Relaxed structures: HfTiO4

Films of HfTiO4 with (100) faces were cut to different thicknesses. Each has the bulk's composition, and bare surfaces. Indices refer to the conventional cell of the ordered crystal (Pmn21). The in-plane lattice was held at the bulk's, and all atoms relaxed.

HfTiO4 (Pmn21), relaxed in PBEsol (Quantum ESPRESSO):
{"group": "Pmn2_1", "cell": {"a": 3.891, "b": 6.221, "c": 9.234}, "sites": [["Hf", "2a", 0, 0.7483, 0.6374], ["O", "2a", 0, 0.0083, 0.7562], ["O", "2a", 0, 0.2516, 0.078], ["O", "2a", 0, 0.4859, 0.754], ["O", "2a", 0, 0.7515, 0.4117], ["Ti", "2a", 0, 0.2483, 0.8628]]}

The (100) surface of HfTiO4 (Pmn21), 3.9 Å film, relaxed in PBEsol (Quantum ESPRESSO):
12
Lattice="6.2214 0 0 0 9.2337 0 0 0 14.9412" pbc="T T F"
O 0.005 4.237 6.25
O 3.116 0.51 6.327
O 1.462 6.9 6.658
O 4.694 6.857 6.66
Ti 6.203 5.916 6.972
Hf 3.091 7.898 6.991
Ti 3.129 1.299 7.969
Hf 0.019 3.282 7.95
O 4.638 2.24 8.281
O 1.649 2.283 8.283
O 6.216 5.127 8.614
O 3.106 8.853 8.691

The (100) surface of HfTiO4 (Pmn21), 5.8 Å film, relaxed in PBEsol (Quantum ESPRESSO):
18
Lattice="6.2214 0 0 0 9.2337 0 0 0 16.8824" pbc="T T F"
O 1.49 6.873 5.866
O 4.776 6.919 5.867
Ti 0.014 6.312 6.731
Hf 3.124 7.54 6.68
O 6.206 4.514 6.882
O 3.097 0.227 6.976
Ti 3.069 1.29 8.441
O 1.548 2.252 8.441
O 4.541 2.325 8.441
Hf 6.179 3.353 8.441
O 3.142 6.735 8.441
O 0.032 6.993 8.441
O 3.097 0.227 9.906
O 6.206 4.514 10.001
Ti 0.014 6.312 10.151
Hf 3.124 7.54 10.202
O 1.49 6.873 11.016
O 4.776 6.919 11.015

The (100) surface of HfTiO4 (Pmn21), 7.8 Å film, relaxed in PBEsol (Quantum ESPRESSO):
24
Lattice="6.2214 0 0 0 9.2337 0 0 0 18.8235" pbc="T T F"
O 1.476 6.888 6.306
O 4.722 6.875 6.307
O 0.001 4.224 6.394
O 3.113 0.58 6.497
Hf 3.103 7.88 6.699
Ti 6.214 5.964 6.791
Ti 3.113 1.241 8.227
O 1.623 2.261 8.222
O 4.605 2.259 8.222
Hf 0.002 3.366 8.211
O 6.216 5.51 8.576
O 3.105 8.354 8.578
O 3.116 0.894 10.247
O 0.006 3.738 10.245
Ti 6.219 5.858 10.596
O 1.488 6.877 10.602
O 4.727 6.876 10.601
Hf 3.109 7.983 10.613
Ti 3.118 1.347 12.032
Hf 0.008 3.263 12.125
O 6.22 5.197 12.326
O 3.11 8.841 12.43
O 1.635 2.272 12.518
O 4.61 2.258 12.517
